Relaxed structures: LaGeSi

In LaGeSi, every Si atom was replaced by Ga, As or Sn. Each began in the structure of LaGeSi, and the atoms and the lattice relaxed within its symmetry.

LaGeGa (I-4m2), held on the lattice of LaGeSi, relaxed in PBE (VASP):
{"group": "I-4m2", "cell": {"a": 4.284, "c": 15.077}, "sites": [["Ga", "4e", 0, 0, 0.082], ["Ge", "4f", 0, 0.5, 0.6669], ["La", "2b", 0, 0, 0.5], ["La", "2c", 0, 0.5, 0.25]]}
